Crystal record: Sn2Pt2S3Se5 (Pm)

The starting structure is that of SnSe2 (P-3m1), with 1/2 of the Sn replaced by Pt and 3/8 of the Se replaced by S in one ordered arrangement.

Method
Our DFT code relaxed the cell in rVV10, with our DFT code's soft PAW datasets, plane waves to 420 eV, Gaussian smearing of 0.02 eV. That geometry also served for the hybrid HSE06@PBE (GPAW) and r2SCAN+rVV10 (our DFT code).

Computing times, on virtual CPUs of a shared Intel Xeon (Granite Rapids) server
Method | k-points | One run
rVV10 (our DFT code) | 5×7×2 | 2.3 min on 2 CPUs
r2SCAN+rVV10 (our DFT code) | 5×7×2 | 2.4 min on 1 CPU
HSE06@PBE (GPAW) | 3×4×1 | not given
One run is the wall time to compute the 12-atom cell from scratch, at fixed geometry with those k-points, plus any analysis of its bands, orbitals and charges, which differs between methods.

The HSE06@PBE k-mesh misses a band edge, which was reached by a step of 0.19 eV along the rVV10 bands. Spin-orbit coupling is left out of the properties listed below, though the crystal holds Pt. The formation energy's elemental references include the S8 molecule. The geometry comes from the rVV10 functional, which tends to make lattice constants too large, by up to about 3%.

Structure
The crystal is monoclinic, Pm (No. 6), with a = 5.677 Å, b = 3.803 Å, c = 13.095 Å, β = 91.1°. Its sites are S 1b (0.780, 1/2, 0.0698), 1b (0.743, 1/2, 0.5982), 1a (0.259, 0, 0.1523); Se 1b (0.234, 1/2, 0.9180), 1a (0.241, 0, 0.6815), 1a (0.756, 0, 0.8358), 1b (0.278, 1/2, 0.4217), 1a (0.717, 0, 0.3241); Sn 1a (0.978, 0, 0.5017), 1b (0.018, 1/2, 0.2437); Pt 1a (0.004, 0, 0.0011), 1b (0.991, 1/2, 0.7522).

Properties
Property | Method and value
Band gap (eV) | rVV10 gives 0.41, HSE06@PBE gives 0.86, r2SCAN+rVV10 gives 0.61
Formation energy (eV/atom) | rVV10 gives −0.399
Volume per atom (Å³) | rVV10 gives 23.56
Harmonic-mean hole mass (m_e) | rVV10 gives 0.37, r2SCAN+rVV10 gives 0.44

In rVV10 the gap is indirect; the valence edge is mainly Se p and S p.